Relaxed structures: Fe3Ge

Films of Fe3Ge with (311) faces were cut to different thicknesses. Each has the bulk's composition, and bare surfaces. The in-plane lattice was held at the bulk's, and all atoms relaxed.

The (311) surface of Fe3Ge (Pm-3m), 4.3 Å film, spin-polarized, relaxed in PBEsol (doubtful: the cells may differ in a second way, such as a distortion that only some of them made, so their differences needn't come from the stated change):
16
Lattice="5.067 0 0 -2.5335 8.4027 0 0 0 16.2408" pbc="T T F"
Ge 0 6.615 6.353
Fe 2.534 6.411 6.546
Ge 2.534 3.999 6.874
Fe 0 4.172 7.031
Fe 1.179 1.963 7.153
Fe 3.888 1.963 7.153
Fe -1.273 8.093 7.803
Fe 1.273 8.093 7.803
Fe -1.273 5.657 8.438
Fe 1.273 5.657 8.438
Fe 1.354 3.384 9.087
Fe 3.713 3.384 9.087
Fe 2.534 1.175 9.21
Ge 0 1.348 9.366
Fe 2.534 7.339 9.695
Ge 0 7.135 9.888

The (311) surface of Fe3Ge (Pm-3m), 4.3 Å film, spin-polarized, relaxed in r2SCAN (doubtful: the cells may differ in a second way, such as a distortion that only some of them made, so their differences needn't come from the stated change):
16
Lattice="5.1806 0 0 -2.5903 8.591 0 0 0 16.2408" pbc="T T F"
Ge 0 6.782 6.297
Fe 2.59 6.508 6.477
Ge 2.59 4.086 6.811
Fe 0 4.309 6.958
Fe 1.245 2.018 7.17
Fe 3.936 2.018 7.17
Fe -1.304 8.255 7.82
Fe 1.304 8.255 7.82
Fe -1.304 5.803 8.42
Fe 1.304 5.803 8.42
Fe 1.346 3.449 9.07
Fe 3.835 3.449 9.07
Fe 2.59 1.158 9.283
Ge 0 1.381 9.43
Fe 2.59 7.55 9.764
Ge 0 7.276 9.944

The (311) surface of Fe3Ge (Pm-3m), 5.4 Å film, spin-polarized, relaxed in PBEsol:
20
Lattice="5.067 0 0 -2.5335 8.4027 0 0 0 17.321" pbc="T T F"
Ge 0 6.286 6.493
Fe 1.249 1.889 6.617
Fe 3.818 1.889 6.617
Fe 2.534 6.241 6.7
Ge 2.534 3.844 7.439
Fe 0 3.907 7.465
Fe -1.266 8.045 7.648
Fe 1.266 8.045 7.648
Ge 0 1.528 8.661
Fe 2.534 1.528 8.661
Fe -1.267 5.729 8.661
Fe 1.267 5.729 8.661
Fe 1.268 3.413 9.673
Fe 3.799 3.413 9.673
Ge 0 7.614 9.882
Fe 2.534 7.551 9.856
Fe 0 5.218 10.621
Fe 1.249 1.166 10.704
Fe 3.818 1.166 10.704
Ge 2.534 5.172 10.828

The (311) surface of Fe3Ge (Pm-3m), 5.4 Å film, spin-polarized, relaxed in r2SCAN:
20
Lattice="5.1806 0 0 -2.5903 8.591 0 0 0 17.321" pbc="T T F"
Ge 0 6.479 6.406
Fe 1.279 1.939 6.609
Fe 3.901 1.939 6.609
Fe 2.59 6.332 6.638
Ge 2.59 3.943 7.391
Fe 0 4.088 7.387
Fe -1.296 8.217 7.681
Fe 1.296 8.217 7.681
Ge 0 1.562 8.661
Fe 2.59 1.562 8.661
Fe -1.295 5.858 8.661
Fe 1.295 5.858 8.661
Fe 1.295 3.498 9.64
Fe 3.886 3.498 9.64
Fe 2.59 7.627 9.934
Ge 0 7.772 9.93
Fe 1.279 1.185 10.712
Fe 3.901 1.185 10.712
Fe 0 5.383 10.683
Ge 2.59 5.236 10.915

The (311) surface of Fe3Ge (Pm-3m), 6.5 Å film, spin-polarized, relaxed in PBEsol:
24
Lattice="5.067 0 0 -2.5335 8.4027 0 0 0 18.4013" pbc="T T F"
Ge 0 6.258 6.507
Fe 1.244 1.925 6.667
Fe 3.823 1.925 6.667
Fe 2.534 6.209 6.725
Fe 0 3.931 7.512
Ge 2.534 3.859 7.473
Fe -1.269 8.088 7.542
Fe 1.269 8.088 7.542
Ge 0 1.528 8.743
Fe 2.534 1.549 8.697
Fe -1.259 5.716 8.707
Fe 1.259 5.716 8.707
Fe 1.259 3.451 9.694
Fe 3.808 3.451 9.694
Ge 0 7.638 9.659
Fe 2.534 7.617 9.704
Fe 1.269 1.079 10.86
Fe 3.798 1.079 10.86
Fe 0 5.235 10.889
Ge 2.534 5.308 10.929
Fe 2.534 2.957 11.676
Fe -1.244 7.241 11.735
Fe 1.244 7.241 11.735
Ge 0 2.909 11.895

The (311) surface of Fe3Ge (Pm-3m), 6.5 Å film, spin-polarized, relaxed in r2SCAN:
24
Lattice="5.1806 0 0 -2.5903 8.591 0 0 0 18.4013" pbc="T T F"
Ge 0 6.435 6.436
Fe 1.278 1.992 6.636
Fe 3.903 1.992 6.636
Fe 2.59 6.305 6.68
Ge 2.59 3.958 7.447
Fe 0 4.117 7.484
Fe -1.298 8.281 7.524
Fe 1.298 8.281 7.524
Ge 0 1.543 8.735
Fe 2.59 1.595 8.674
Fe -1.29 5.871 8.713
Fe 1.29 5.871 8.713
Fe 1.29 3.501 9.688
Fe 3.89 3.501 9.688
Ge 0 7.829 9.667
Fe 2.59 7.777 9.727
Fe 1.298 1.091 10.878
Fe 3.883 1.091 10.878
Fe 0 5.255 10.917
Ge 2.59 5.414 10.954
Fe 2.59 3.067 11.721
Fe -1.278 7.38 11.765
Fe 1.278 7.38 11.765
Ge 0 2.937 11.965
